Relaxed structures: In6Al11GaN18

A second Ga atom was put on Al sites at different distances from the first, in Ga-doped InAl2N3. All runs used one cell of 36 atoms, in which the atoms and the lattice relaxed.

In6Al11GaN18 (P31m), relaxed in PBE (VASP):
{"group": "P31m", "cell": {"a": 5.671, "c": 16.05}, "sites": [["Al", "1a", 0, 0, 0.1615], ["Al", "2b", "1/3", "2/3", 0.1621], ["Al", "2b", "1/3", "2/3", 0.8535], ["Al", "3c", 0, 0.6653, 0.0083], ["Al", "3c", 0, 0.6671, 0.3151], ["Ga", "1a", 0, 0, 0.8531], ["In", "1a", 0, 0, 0.4891], ["In", "2b", "1/3", "2/3", 0.4878], ["In", "3c", 0, 0.6651, 0.6797], ["N", "1a", 0, 0, 0.2797], ["N", "1a", 0, 0, 0.6245], ["N", "1a", 0, 0, 0.9756], ["N", "2b", "1/3", "2/3", 0.2802], ["N", "2b", "1/3", "2/3", 0.6227], ["N", "2b", "1/3", "2/3", 0.9723], ["N", "3c", 0, 0.6567, 0.8176], ["N", "3c", 0, 0.6659, 0.1266], ["N", "3c", 0, 0.6677, 0.4324]]}

In3Al5GaN9 (Cm), close pair, relaxed in PBE (VASP):
{"group": "Cm", "cell": {"a": 5.679, "b": 9.836, "c": 16.09, "beta": 90.0}, "sites": [["Al", "2a", 0.3329, 0, 0.3154], ["Al", "2a", 0.4984, 0.5, 0.1626], ["Al", "4b", 0.0005, 0.3327, 0.8524], ["Al", "4b", 0.0008, 0.3326, 0.1631], ["Al", "4b", 0.3327, 0.3326, 0.0084], ["Al", "4b", 0.3336, 0.3336, 0.316], ["Ga", "2a", 0.3348, 0, 0.0084], ["Ga", "2a", 0.4987, 0.5, 0.8521], ["In", "2a", 0.0005, 0, 0.4892], ["In", "2a", 0.3349, 0, 0.6797], ["In", "4b", 0.3325, 0.3325, 0.6788], ["In", "4b", 0.4998, 0.1664, 0.4879], ["N", "2a", 0.0007, 0, 0.6241], ["N", "2a", 0.3324, 0, 0.4324], ["N", "2a", 0.334, 0, 0.1302], ["N", "2a", 0.3432, 0, 0.8175], ["N", "2a", 0.4906, 0.5, 0.9742], ["N", "2a", 0.4992, 0.5, 0.2805], ["N", "4b", 0.0004, 0.3329, 0.281], ["N", "4b", 0.0049, 0.3285, 0.9709], ["N", "4b", 0.3283, 0.3283, 0.8162], ["N", "4b", 0.333, 0.3329, 0.1268], ["N", "4b", 0.3338, 0.3338, 0.433], ["N", "4b", 0.4996, 0.1663, 0.6224]]}

In3Al5GaN9 (P31m), middle pair, relaxed in PBE (VASP):
{"group": "P31m", "cell": {"a": 5.679, "c": 16.092}, "sites": [["Al", "2b", "1/3", "2/3", 0.1622], ["Al", "2b", "1/3", "2/3", 0.8527], ["Al", "3c", 0, 0.6642, 0.0074], ["Al", "3c", 0, 0.6654, 0.3163], ["Ga", "1a", 0, 0, 0.1619], ["Ga", "1a", 0, 0, 0.8529], ["In", "1a", 0, 0, 0.4889], ["In", "2b", "1/3", "2/3", 0.4888], ["In", "3c", 0, 0.6658, 0.6796], ["N", "1a", 0, 0, 0.2835], ["N", "1a", 0, 0, 0.624], ["N", "1a", 0, 0, 0.9752], ["N", "2b", "1/3", "2/3", 0.2805], ["N", "2b", "1/3", "2/3", 0.6231], ["N", "2b", "1/3", "2/3", 0.971], ["N", "3c", 0, 0.6564, 0.1253], ["N", "3c", 0, 0.657, 0.8171], ["N", "3c", 0, 0.6665, 0.4333]]}

In3Al5GaN9 (P3), far pair, relaxed in PBE (VASP):
{"group": "P3", "cell": {"a": 5.679, "c": 16.091}, "sites": [["Al", "1a", 0, 0, 0.1616], ["Al", "1b", "1/3", "2/3", 0.8532], ["Al", "1c", "2/3", "1/3", 0.1622], ["Al", "1c", "2/3", "1/3", 0.8527], ["Al", "3d", 0.3329, 0.3311, 0.3163], ["Al", "3d", 0.3347, 0.3336, 0.0073], ["Ga", "1a", 0, 0, 0.8524], ["Ga", "1b", "1/3", "2/3", 0.1624], ["In", "1a", 0, 0, 0.4901], ["In", "1b", "1/3", "2/3", 0.4876], ["In", "1c", "2/3", "1/3", 0.4888], ["In", "3d", 0.0007, 0.6651, 0.6796], ["N", "1a", 0, 0, 0.28], ["N", "1a", 0, 0, 0.6249], ["N", "1a", 0, 0, 0.9742], ["N", "1b", "1/3", "2/3", 0.284], ["N", "1b", "1/3", "2/3", 0.6223], ["N", "1b", "1/3", "2/3", 0.972], ["N", "1c", "2/3", "1/3", 0.2805], ["N", "1c", "2/3", "1/3", 0.6231], ["N", "1c", "2/3", "1/3", 0.971], ["N", "3d", 0.0003, 0.6566, 0.8171], ["N", "3d", 0.3323, 0.3312, 0.4333], ["N", "3d", 0.334, 0.3245, 0.1253]]}
